Li2IrS3 (C2/m)

This crystal was derived from Na2CO3 (C2/m) by replacing Na by Li, then replacing C by Ir, then replacing O by S.

How was it computed?
The geometry is from PBEsol (VASP, 520 eV cutoff) under symmetry constraints.

Computing times, on virtual CPUs of a shared server
Method | k-points | One run
PBEsol (VASP) | 5×5×5 | 5.1 min on 1 CPU
One run is the wall time to compute the 12-atom cell from scratch, at fixed geometry with those k-points, plus any analysis of its bands, orbitals and charges, which differs between methods.

A machine-learned potential finds that this structure, once disturbed, distorts and gains at least 172 meV per atom. The density of states is a broadened average over interpolated bands, and can be 20% or more from the value at the Fermi level itself. The formation energy's elemental references include the S8 molecule.

Where are the atoms?
Monoclinic, C2/m (No. 12), with a = 12.762 Å, b = 6.870 Å, c = 5.784 Å, β = 99.5°
Ir 4i (0.6745, 0, 0.248)
S 4i (0.1635, 0, 0.801), 8j (0.0885, 0.237, 0.278)
Li 4i (0.2448, 0, 0.270), 2a (0, 0, 0), 2c (0, 0, 1/2)

What is known of its stability?
At 0 K, local-orbital PBE in the program SIESTA finds it unstable, with imaginary vibration at the zone centre (down to 61i cm⁻¹).

What does the calculation predict?
Property | PBEsol
Formation energy (eV/atom) | −0.344
Volume per atom (Å³) | 20.84
Density of states within 0.4 eV of E_F (states/eV per atom) | 0.58

It has no band gap in PBEsol, and the states at the Fermi level are mainly Ir d and S p. Local-orbital PBE in the program SIESTA disagrees on the volume per atom, giving 22.33 Å³. The machine-learned potential SevenNet-0 has no result, as it relaxes the crystal to another structure.